Relaxed structures: Pb2SnTiO6

Biaxial strain was applied to Pb2SnTiO6 in the (001) plane. Positive strain is tensile. The atoms and the rest of the lattice relaxed, so that the only stress is the imposed one.

Pb2SnTiO6 (P4mm), -2% biaxial strain in the (001) plane, relaxed in PBEsol:
{"group": "P4mm", "cell": {"a": 5.502, "c": 4.35}, "sites": [["O", "1a", 0, 0, 0.1296], ["O", "1b", 0.5, 0.5, 0.091], ["O", "4d", 0.243, 0.243, 0.6339], ["Pb", "2c", 0, 0.5, 0.9994], ["Sn", "1b", 0.5, 0.5, 0.5532], ["Ti", "1a", 0, 0, 0.531]]}

Pb2SnTiO6 (P4mm), -1% biaxial strain in the (001) plane, relaxed in PBEsol:
{"group": "P4mm", "cell": {"a": 5.558, "c": 4.242}, "sites": [["O", "1a", 0, 0, 0.1229], ["O", "1b", 0.5, 0.5, 0.0884], ["O", "4d", 0.2429, 0.2429, 0.6299], ["Pb", "2c", 0, 0.5, 0.004], ["Sn", "1b", 0.5, 0.5, 0.5644], ["Ti", "1a", 0, 0, 0.5357]]}

Pb2SnTiO6 (P4mm), +1% biaxial strain in the (001) plane, relaxed in PBEsol:
{"group": "P4mm", "cell": {"a": 5.67, "c": 4.126}, "sites": [["O", "1a", 0, 0, 0.1184], ["O", "1b", 0.5, 0.5, 0.088], ["O", "4d", 0.2431, 0.2431, 0.6265], ["Pb", "2c", 0, 0.5, 0.0043], ["Sn", "1b", 0.5, 0.5, 0.5746], ["Ti", "1a", 0, 0, 0.5435]]}

Pb2SnTiO6 (P4mm), +2% biaxial strain in the (001) plane, relaxed in PBEsol:
{"group": "P4mm", "cell": {"a": 5.727, "c": 4.086}, "sites": [["O", "1a", 0, 0, 0.1177], ["O", "1b", 0.5, 0.5, 0.0883], ["O", "4d", 0.2431, 0.2431, 0.626], ["Pb", "2c", 0, 0.5, 0.0023], ["Sn", "1b", 0.5, 0.5, 0.5775], ["Ti", "1a", 0, 0, 0.5468]]}

Pb2SnTiO6 (P4mm), +2% biaxial strain in the (001) plane, other dimensions held, relaxed in PBEsol:
{"group": "P4mm", "cell": {"a": 5.727, "c": 4.176}, "sites": [["O", "1a", 0, 0, 0.1257], ["O", "1b", 0.5, 0.5, 0.0896], ["O", "4d", 0.2431, 0.2431, 0.6292], ["Pb", "2c", 0, 0.5, 0.995], ["Sn", "1b", 0.5, 0.5, 0.574], ["Ti", "1a", 0, 0, 0.5429]]}
